TaW4N5 (Cm)

This crystal was built from NbW4N5 (Cm; itself made from WN by substitution) by replacing Nb by Ta.

VASP relaxed the cell in PBE, with PBE PAW potentials (N, Ta_pv, W_sv), a 520 eV cutoff, Gaussian smearing of 0.1 eV. A copy was also relaxed with the machine-learned potential PET-OMat-S.

Computing times, on virtual CPUs of a shared server
Method | k-points | One run
PBE (VASP) | 11×5×11 | 2.8 min on 4 CPUs
SCAN (VASP) | 11×5×11 | 4 min on 4 CPUs
PET-OMat-S | n/a | under 1 s on 1 CPU
One run is the wall time to compute the 10-atom cell from scratch, at fixed geometry with those k-points, plus any analysis of its bands, orbitals and charges, which differs between methods.

The density of states is a broadened average over interpolated bands, and can be 20% or more from the value at the Fermi level itself.

Property | PBE | PET-OMat-S
Formation energy (eV/atom) | −0.296 | −0.412
Volume per atom (Å³) | 10.49 | 10.50
Bulk modulus (GPa) | n/a | 355
Density of states at E_F (states/eV per atom) | 0.47 | n/a

It has no band gap in PBE, and the states at the Fermi level are mainly W d.

At 0 K, PET-OMat-S finds no imaginary vibration in a supercell of 20 atoms.

data_TaW4N5
_symmetry_space_group_name_H-M 'Cm'
_symmetry_Int_Tables_number 8
_cell_length_a 12.631
_cell_length_b 2.889
_cell_length_c 5.788
_cell_angle_alpha 90
_cell_angle_beta 96.88
_cell_angle_gamma 90
loop_
_atom_site_label
_atom_site_fract_x
_atom_site_fract_y
_atom_site_fract_z
N1 0.9326 0 0.7354
N2 0.3338 0 0.3346
N3 0.7319 0 0.934
N4 0.1339 0 0.532
N5 0.5344 0 0.1302
Ta1 0.6999 0 0.2993
W1 0.099 0 0.8955
W2 0.4995 0 0.4987
W3 0.9005 0 0.1018
W4 0.3012 0 0.705